Computed properties of AlB3As2P2 (Fmm2)

AlB3As2P2 was derived from BP (F-43m) by making a 1 + 1 superlattice of P and As (001) planes, then replacing 25% of the B by Al in an ordered pattern.

Method
Structure relaxed by HSE06 in our DFT code. Also run on that structure: G0W0@r2SCAN (VASP). Relaxed separately: r2SCAN (our DFT code).

Computing times, on virtual CPUs of a shared AMD EPYC server
Method | k-points | One run
HSE06 (our DFT code) | 6×6×6 | 78 s on 2 CPUs
r2SCAN (our DFT code) | 6×6×6 | 45 s on 1 CPU
HISS (our DFT code) | 4×4×4 | 70 s on 1 CPU
G0W0@r2SCAN (VASP) | 3×3×3 | not given
QSGW (VASP) | 2×2×2 | not given
RPA@r2SCAN (VASP) | n/a | not given
One run is the wall time to compute the 8-atom cell from scratch, at fixed geometry with those k-points, plus any analysis of its bands, orbitals and charges, which differs between methods. Semilocal runs correct the energies, forces and stresses of HISS (our DFT code) for a coarse k-mesh, and a single run's time leaves them out. The RPA's time for a cell covers about twenty starts of its program, on the primitive cell and several k-meshes, which count as one run.

The G0W0@r2SCAN gap is rough, as its basis and k-mesh aren't fully converged.

Properties
Method | Band gap (eV) | Volume per atom (Å³) | Harmonic-mean electron mass (m_e) | Harmonic-mean hole mass (m_e)
HSE06 | 1.29 | 14.63 | n/a | n/a
G0W0@r2SCAN | 1.41 | n/a | n/a | n/a
r2SCAN | 0.89 | 14.75 | 0.326 | 0.25

In HSE06 the gap is nearly direct in this ordered cell. QSGW tends to overestimate gaps. The self-consistent QSGW in the program VASP gives a band gap of 1.47 eV. PBEsol in the program Quantum ESPRESSO disagrees on the band gap, giving 0.51 eV.

Stability
At 0 K, HSE06 finds no imaginary vibration at the zone centre. Its HSE06 energy of mixing from B2AsP and Al2AsP in the P-4m2 structure is +191 meV/atom. The RPA's numerical error is about 5 meV per atom in a crystal with a clear gap and 15 in one without, or at times three times that, so it doesn't resolve smaller differences. In RPA@r2SCAN (VASP), at the HSE06 geometry, this crystal's energy of mixing from B2AsP and Al2AsP in the P-4m2 structure is 191.2 meV/atom.

Structure
data_AlB3As2P2
_symmetry_space_group_name_H-M 'Fmm2'
_symmetry_Int_Tables_number 42
_cell_length_a 6.899
_cell_length_b 6.959
_cell_length_c 9.749
_cell_angle_alpha 90
_cell_angle_beta 90
_cell_angle_gamma 90
loop_
_atom_site_label
_atom_site_fract_x
_atom_site_fract_y
_atom_site_fract_z
Al1 0 0 0.0066
B1 0 0 0.5066
B2 0.25 0.25 0.2443
As1 0.2258 0 0.3656
P1 0 0.2773 0.1335

Al has 2 As at 2.34 and 2 P at 2.29 Å; B has 2 As at 2.08 to 2.11 and 2 P at 1.98 to 2.04 Å.